Relaxed structures: Nb2WMoC4

In Nb2WMoC4, every Mo atom was replaced by Ti, V or Ru. Each began in the structure of Nb2WMoC4, and the atoms and the lattice relaxed within its symmetry.

Nb2WMoC4 (P3m1), relaxed in LDA (VASP):
{"group": "P3m1", "cell": {"a": 2.941, "c": 11.339}, "sites": [["C", "1b", "1/3", "2/3", 0.1253], ["C", "1b", "1/3", "2/3", 0.3836], ["C", "1b", "1/3", "2/3", 0.6244], ["C", "1b", "1/3", "2/3", 0.8668], ["Mo", "1a", 0, 0, 0.5014], ["Nb", "1a", 0, 0, 0.2512], ["Nb", "1a", 0, 0, 0.9993], ["W", "1a", 0, 0, 0.748]]}

Nb2WMoC4 (P3m1), relaxed in r2SCAN+SOC (our DFT code):
{"group": "P3m1", "cell": {"a": 2.975, "c": 11.42}, "sites": [["C", "1b", "1/3", "2/3", 0.1252], ["C", "1b", "1/3", "2/3", 0.3842], ["C", "1b", "1/3", "2/3", 0.6249], ["C", "1b", "1/3", "2/3", 0.8659], ["Mo", "1a", 0, 0, 0.5016], ["Nb", "1a", 0, 0, 0.2511], ["Nb", "1a", 0, 0, 0.9992], ["W", "1a", 0, 0, 0.748]]}

Nb2WTiC4 (P3m1), relaxed in r2SCAN (our DFT code):
{"group": "P3m1", "cell": {"a": 3.01, "c": 11.282}, "sites": [["C", "1b", "1/3", "2/3", 0.1251], ["C", "1b", "1/3", "2/3", 0.3822], ["C", "1b", "1/3", "2/3", 0.6284], ["C", "1b", "1/3", "2/3", 0.8664], ["Nb", "1a", 0, 0, 0.2536], ["Nb", "1a", 0, 0, 0.9994], ["Ti", "1a", 0, 0, 0.4992], ["W", "1a", 0, 0, 0.7457]]}

Nb2WTiC4 (P3m1), relaxed in PBEsol (our DFT code):
{"group": "P3m1", "cell": {"a": 2.985, "c": 11.25}, "sites": [["C", "1b", "1/3", "2/3", 0.1251], ["C", "1b", "1/3", "2/3", 0.3814], ["C", "1b", "1/3", "2/3", 0.6282], ["C", "1b", "1/3", "2/3", 0.8669], ["Nb", "1a", 0, 0, 0.2539], ["Nb", "1a", 0, 0, 0.9995], ["Ti", "1a", 0, 0, 0.4993], ["W", "1a", 0, 0, 0.7458]]}

Nb2WTiC4 (P3m1), relaxed in LDA (VASP):
{"group": "P3m1", "cell": {"a": 2.97, "c": 11.2}, "sites": [["C", "1b", "1/3", "2/3", 0.1253], ["C", "1b", "1/3", "2/3", 0.3815], ["C", "1b", "1/3", "2/3", 0.6277], ["C", "1b", "1/3", "2/3", 0.8671], ["Nb", "1a", 0, 0, 0.254], ["Nb", "1a", 0, 0, 0.9996], ["Ti", "1a", 0, 0, 0.4992], ["W", "1a", 0, 0, 0.7456]]}

Nb2WTiC4 (P3m1), relaxed in r2SCAN+SOC (our DFT code):
{"group": "P3m1", "cell": {"a": 3.009, "c": 11.284}, "sites": [["C", "1b", "1/3", "2/3", 0.1251], ["C", "1b", "1/3", "2/3", 0.3822], ["C", "1b", "1/3", "2/3", 0.6285], ["C", "1b", "1/3", "2/3", 0.8663], ["Nb", "1a", 0, 0, 0.2535], ["Nb", "1a", 0, 0, 0.9995], ["Ti", "1a", 0, 0, 0.4991], ["W", "1a", 0, 0, 0.7458]]}

Nb2WVC4 (P3m1), relaxed in PBEsol (our DFT code):
{"group": "P3m1", "cell": {"a": 2.946, "c": 11.186}, "sites": [["C", "1b", "1/3", "2/3", 0.127], ["C", "1b", "1/3", "2/3", 0.3887], ["C", "1b", "1/3", "2/3", 0.6207], ["C", "1b", "1/3", "2/3", 0.8648], ["Nb", "1a", 0, 0, 0.2562], ["Nb", "1a", 0, 0, 0.9992], ["V", "1a", 0, 0, 0.5002], ["W", "1a", 0, 0, 0.7432]]}

Nb2WVC4 (P3m1), relaxed in LDA (VASP):
{"group": "P3m1", "cell": {"a": 2.932, "c": 11.137}, "sites": [["C", "1b", "1/3", "2/3", 0.1272], ["C", "1b", "1/3", "2/3", 0.3888], ["C", "1b", "1/3", "2/3", 0.6201], ["C", "1b", "1/3", "2/3", 0.865], ["Nb", "1a", 0, 0, 0.2564], ["Nb", "1a", 0, 0, 0.9993], ["V", "1a", 0, 0, 0.5001], ["W", "1a", 0, 0, 0.7431]]}

Nb2WVC4 (P3m1), relaxed in r2SCAN+SOC (our DFT code):
{"group": "P3m1", "cell": {"a": 2.97, "c": 11.217}, "sites": [["C", "1b", "1/3", "2/3", 0.127], ["C", "1b", "1/3", "2/3", 0.3895], ["C", "1b", "1/3", "2/3", 0.6211], ["C", "1b", "1/3", "2/3", 0.8642], ["Nb", "1a", 0, 0, 0.2559], ["Nb", "1a", 0, 0, 0.9992], ["V", "1a", 0, 0, 0.5], ["W", "1a", 0, 0, 0.7431]]}

Nb2WRuC4 (P3m1), relaxed in PBEsol (our DFT code):
{"group": "P3m1", "cell": {"a": 2.944, "c": 11.302}, "sites": [["C", "1b", "1/3", "2/3", 0.126], ["C", "1b", "1/3", "2/3", 0.3905], ["C", "1b", "1/3", "2/3", 0.627], ["C", "1b", "1/3", "2/3", 0.8644], ["Nb", "1a", 0, 0, 0.251], ["Nb", "1a", 0, 0, 0.9974], ["Ru", "1a", 0, 0, 0.5001], ["W", "1a", 0, 0, 0.7436]]}

Nb2WRuC4 (P3m1), relaxed in LDA (VASP):
{"group": "P3m1", "cell": {"a": 2.931, "c": 11.256}, "sites": [["C", "1b", "1/3", "2/3", 0.1262], ["C", "1b", "1/3", "2/3", 0.3904], ["C", "1b", "1/3", "2/3", 0.6261], ["C", "1b", "1/3", "2/3", 0.8647], ["Nb", "1a", 0, 0, 0.2512], ["Nb", "1a", 0, 0, 0.9977], ["Ru", "1a", 0, 0, 0.5001], ["W", "1a", 0, 0, 0.7437]]}

Nb2WRuC4 (P3m1), relaxed in r2SCAN+SOC (our DFT code):
{"group": "P3m1", "cell": {"a": 2.966, "c": 11.351}, "sites": [["C", "1b", "1/3", "2/3", 0.1257], ["C", "1b", "1/3", "2/3", 0.3912], ["C", "1b", "1/3", "2/3", 0.629], ["C", "1b", "1/3", "2/3", 0.8639], ["Nb", "1a", 0, 0, 0.2502], ["Nb", "1a", 0, 0, 0.997], ["Ru", "1a", 0, 0, 0.4997], ["W", "1a", 0, 0, 0.7433]]}
